Relaxed structures: PbSnSeTe

Biaxial strain was applied to PbSnSeTe in the (0001) plane. Positive strain is tensile. The atoms and the rest of the lattice relaxed, so that the only stress is the imposed one.

PbSnSeTe (R3m), -1.2% biaxial strain in the (0001) plane, relaxed in PBEsol (VASP):
{"group": "R3m", "cell": {"a": 4.328, "c": 21.72}, "sites": [["Pb", "3a", 0, 0, 0.0049], ["Se", "3a", 0, 0, 0.7536], ["Sn", "3a", 0, 0, 0.4938], ["Te", "3a", 0, 0, 0.2477]]}

PbSnSeTe (R3m), -2.4% biaxial strain in the (0001) plane, relaxed in PBEsol (VASP):
{"group": "R3m", "cell": {"a": 4.275, "c": 22.0}, "sites": [["Pb", "3a", 0, 0, 0.9955], ["Se", "3a", 0, 0, 0.246], ["Sn", "3a", 0, 0, 0.5062], ["Te", "3a", 0, 0, 0.7522]]}

PbSnSeTe (R3m), -3.6% biaxial strain in the (0001) plane, relaxed in PBEsol (VASP):
{"group": "R3m", "cell": {"a": 4.223, "c": 22.289}, "sites": [["Pb", "3a", 0, 0, 0.0047], ["Se", "3a", 0, 0, 0.7536], ["Sn", "3a", 0, 0, 0.4942], ["Te", "3a", 0, 0, 0.2475]]}

PbSnSeTe (R3m), -3.6% biaxial strain in the (0001) plane, other dimensions held, relaxed in PBEsol (VASP):
{"group": "R3m", "cell": {"a": 4.223, "c": 21.446}, "sites": [["Pb", "3a", 0, 0, 0.0052], ["Se", "3a", 0, 0, 0.7535], ["Sn", "3a", 0, 0, 0.494], ["Te", "3a", 0, 0, 0.2473]]}
